Relaxed structures: HfTiO4

In HfTiO4, a fraction x of the Hf atoms was replaced by Zr. Every composition used one cell of 12 atoms with 2 of these sites, and the atoms and the lattice relaxed.

HfZrTi2O8 (Pmmm), unstable to distortion according to a learned potential, relaxed in PBEsol (Quantum ESPRESSO):
{"group": "Pmmm", "cell": {"a": 3.094, "b": 6.648, "c": 6.683}, "sites": [["Hf", "1h", 0.5, 0.5, 0.5], ["O", "2m", 0, 0.1843, 0], ["O", "2n", 0, 0.295, 0.5], ["O", "2s", 0.5, 0, 0.3062], ["O", "2t", 0.5, 0.5, 0.1978], ["Ti", "1b", 0.5, 0, 0], ["Ti", "1c", 0, 0, 0.5], ["Zr", "1e", 0, 0.5, 0]]}
